Relaxed structures: Cs2PbHgBr6

In Cs2PbHgBr6 at 1.5 GPa, every Hg atom was replaced by Zn or Cd. Each began in the structure of Cs2PbHgBr6, and the atoms and the lattice relaxed at 1.5 GPa within its symmetry.

Cs2PbZnBr6 (P4/mmm), at 1.5 GPa, relaxed in PBE (VASP):
{"group": "P4/mmm", "cell": {"a": 5.711, "c": 10.835}, "sites": [["Br", "2e", 0, 0.5, 0.5], ["Br", "2f", 0, 0.5, 0], ["Br", "2h", 0.5, 0.5, 0.2746], ["Cs", "2g", 0, 0, 0.2712], ["Pb", "1c", 0.5, 0.5, 0], ["Zn", "1d", 0.5, 0.5, 0.5]]}

Cs2PbCdBr6 (P4/mmm), at 1.5 GPa, relaxed in PBE (VASP):
{"group": "P4/mmm", "cell": {"a": 5.741, "c": 11.254}, "sites": [["Br", "2e", 0, 0.5, 0.5], ["Br", "2f", 0, 0.5, 0], ["Br", "2h", 0.5, 0.5, 0.2629], ["Cd", "1d", 0.5, 0.5, 0.5], ["Cs", "2g", 0, 0, 0.2643], ["Pb", "1c", 0.5, 0.5, 0]]}
